Crystal record: AgLa2 (P4/mmm)

This crystal was built from MgLa2 (P4/mmm) by replacing Mg by Ag.

Method
The geometry is from r2SCAN (our DFT code, 500 eV cutoff) under symmetry constraints. Values from the hybrid HSE06 (our DFT code) follow a separate relaxation.

Computing times, on virtual CPUs of a shared AMD EPYC server
Method | k-points | One run
r2SCAN (our DFT code) | 11×11×3 | 55 s on 1 CPU
r2SCAN+D3(BJ) (our DFT code) | 11×11×3 | 34 s on 1 CPU
HSE06 (our DFT code) | 9×9×3 | 49 s on 6 CPUs
One run is the wall time to compute the 6-atom cell from scratch, at fixed geometry with those k-points, plus any analysis of its bands, orbitals and charges, which differs between methods.

The plasma energy is the unscreened one, from the bands' slopes on the Fermi surface, which was sampled on a fine grid of its own, and not on the k-mesh. It is not the plasmon's energy, which is shifted by transitions between bands. Among metals that have been measured, Drude fits to optical data mostly come within 10% of such values for simple and noble metals. They are up to about 40% lower for transition metals and their compounds, and lower still for strongly correlated ones. The mean over directions is a root mean square. The product ρλ of resistivity and mean free path follows from the Fermi surface alone, which was sampled on a fine grid of its own, and not on the k-mesh. It assumes one mean free path λ for all electrons, and gives neither ρ nor λ by itself. The smaller it is, the less resistivity a thin film's or wire's surfaces add. As a guide to real films it is rough: among metals that have been measured, fits to resistivity against thickness match it for some, and are larger for most, at times tenfold. The mean over directions is a harmonic one, and can be far from the value in any one direction: here the values in the basal plane and along c differ by a factor of up to 2.3. HSE06 tends to make a metal's bands too wide and its moments too large, so a GGA is often nearer to measurement.

Properties
Property | Method and value
Formation energy (eV/atom) | r2SCAN gives −0.167, HSE06 gives −0.177
Volume per atom (Å³) | r2SCAN gives 30.93, HSE06 gives 31.89
Drude plasma energy (mean over directions), in eV | r2SCAN gives 3.78
Resistivity times mean free path, ρλ (mean over directions), in 10⁻¹⁶ Ω m² | r2SCAN gives 13.3

It has no band gap in r2SCAN, and the states at the Fermi level are mainly La d. It has none in HSE06 either. PBEsol in the program GPAW has no result, as it didn't converge within the allowed steps.

Stability
At 0 K, PBEsol in our DFT code finds an imaginary vibration in a supercell of 192 atoms, which may only come from too few k-points, though HSE06 finds no imaginary vibration at the zone centre.

Structure
The crystal is tetragonal (P4/mmm). Its primitive cell in JSON:
{"lattice_angstrom": [[3.799, 0.0, 0.0], [0.0, 3.799, 0.0], [0.0, 0.0, 12.8578]], "species": ["Ag", "Ag", "La", "La", "La", "La"], "fractional": [[0.5, 0.5, 0.1485], [0.5, 0.5, 0.8515], [0.0, 0.0, 0.0], [0.5, 0.5, 0.5], [0.0, 0.0, 0.2965], [0.0, 0.0, 0.7035]]}